Hexagonal NbPdSi from first principles

This crystal was derived from ZrPdSi (P-62m) by replacing Zr by Nb.

How was it computed?
The geometry is from r2SCAN (500 eV cutoff) under symmetry constraints. Single-point runs followed with the hybrid HSE06. Values from PBEsol and the machine-learned potential MACE-MPA-0 follow a separate relaxation.

Computing times, on virtual CPUs of a shared AMD EPYC server
Method | k-points | One run
r2SCAN | 5×5×8 | 46 s on 1 CPU
PBEsol | 5×5×8 | 24 s on 1 CPU
r2SCAN+rVV10 | 5×5×8 | 26 s on 1 CPU
HSE06 | 5×5×8 | 71 s on 4 CPUs
MACE-MPA-0 | n/a | under 1 s on 1 CPU
One run is the wall time to compute the 9-atom cell from scratch, at fixed geometry with those k-points, plus any analysis of its bands, orbitals and charges, which differs between methods.

HSE06 tends to make a metal's bands too wide and its moments too large, so a GGA is often nearer to measurement. The density of states is a broadened average over interpolated bands, and can be 20% or more from the value at the Fermi level itself.

What does the calculation predict?
Property | r2SCAN | HSE06 | PBEsol | MACE-MPA-0
Formation energy (eV/atom) | −0.650 | n/a | −0.705 | −0.649
Volume per atom (Å³) | 15.11 | n/a | 14.86 | 15.00
Bulk modulus (GPa) | n/a | n/a | 212 | 193
Density of states at E_F (states/eV per atom) | 0.82 | 0.65 | 0.83 | n/a
Shear modulus (GPa) | n/a | n/a | 104 | 76
Debye temperature from elasticity (K) | n/a | n/a | 474 | 408
Highest phonon at Γ (cm⁻¹) | n/a | n/a | 377 | 337

It has no band gap in r2SCAN, and the states at the Fermi level are mainly Nb d. It has none in HSE06 either.

What has been measured?
A sample of this composition has been made, with a cell that fits Pnma (Valldor et al., 2006).

What is known of its stability?
At 0 K, r2SCAN finds no imaginary vibration in a supercell of 108 atoms.

Where are the atoms?
data_NbPdSi
_symmetry_space_group_name_H-M 'P-62m'
_symmetry_Int_Tables_number 189
_cell_length_a 6.422
_cell_length_b 6.422
_cell_length_c 3.808
_cell_angle_alpha 90
_cell_angle_beta 90
_cell_angle_gamma 120
loop_
_atom_site_label
_atom_site_fract_x
_atom_site_fract_y
_atom_site_fract_z
Si1 0 0 0
Si2 0.3333 0.6667 0.5
Nb1 0 0.4122 0
Pd1 0 0.7442 0.5